Crystal record: W2Ru2CoPdSi6 (Fmm2)

This crystal was derived from MoRuCoSi3 (Pmm2; itself made from CoSi2 by substitution) by replacing Mo by W, then replacing 50% of the Co by Pd in an ordered pattern.

Structure relaxed by r2SCAN in the program VASP. Also run on that structure: RPA@r2SCAN (VASP). Relaxed separately: PBEsol (GPAW).

Computing times, on virtual CPUs of a shared AMD EPYC server
Method | k-points | One run
r2SCAN (VASP) | 6×6×6 | not given
r2SCAN (GPAW) | 6×6×6 | 13 min on 8 CPUs
PBEsol (GPAW) | 6×6×6 | 4 min on 8 CPUs
OFR2 (VASP) | 6×6×6 | not given
RPA@r2SCAN (VASP) | n/a | not given
PBEsol+DMFT (w2dynamics) | 6×6×6 | not given
One run is the wall time to compute the 12-atom cell from scratch, at fixed geometry with those k-points, plus any analysis of its bands, orbitals and charges, which differs between methods. The RPA's time for a cell covers about twenty starts of its program, on the primitive cell and several k-meshes, which count as one run. DMFT's k-points and times are for primitive cells, which can have fewer atoms, and one run covers its bands and all the iterations of its loop.

The properties listed below are for a state with no moment on Co. The RPA's numerical error is about 5 meV per atom in a crystal with a clear gap and 15 in one without, or at times three times that, so it doesn't resolve smaller differences. Its formation energies count from magnetic elements whose own energies can be 0.1 to 0.2 eV per atom off. The density of states is a broadened average over interpolated bands, and can be 20% or more from the value at the Fermi level itself.

The crystal is orthorhombic (Fmm2). Its primitive cell in extended XYZ format, in Å:
12
Lattice="-4.0032 4.0628 0 -4.0032 -4.0628 0 4.0032 0 5.6352" pbc="T T T"
Si 1.873 0 4.253
Si -1.873 0 4.253
Si -4.003 -1.985 1.347
Si -4.003 1.985 1.347
Si 0 1.891 4.272
Si 0 -1.891 4.272
Pd -4.003 0 5.551
Co -4.003 0 0.067
W -5.946 0 1.42
W -2.06 0 1.42
Ru -2.002 -2.031 2.803
Ru -2.002 2.031 2.803

Property | r2SCAN | PBEsol | RPA@r2SCAN
Formation energy (eV/atom) | −0.176 | −0.235 | −0.095
Volume per atom (Å³) | 15.28 | 15.16 | n/a
Density of states within 0.4 eV of E_F (states/eV per atom) | 0.34 | 0.36 | n/a

It has no band gap in r2SCAN. The machine-learned potential SevenNet-0 has no result, as it relaxes the crystal to another structure. Dynamical mean-field theory (PBEsol+DMFT in w2dynamics; U = 7.3 eV and J = 0.88 eV on Co d; U = 5.1 eV and J = 0.7 eV on Pd d; U = 4.7 eV and J = 0.62 eV on Ru d) describes the paramagnet at 600 K. Such results depend on U and J. The paramagnet is a Fermi liquid. It has a mass enhancement of 1.0 and no large unscreened d moment.

Its r2SCAN energy of mixing from WRuCoSi3 and WRuPdSi3 in the Pmm2 structure is −11 meV/atom. In RPA@r2SCAN (VASP), at the r2SCAN geometry, this crystal's energy of mixing from WRuCoSi3 and WRuPdSi3 in the Pmm2 structure is −8.4 meV/atom. Between two structures, the frozen 4f shell of W can add up to 5 meV per atom for each 1% by which their volumes differ.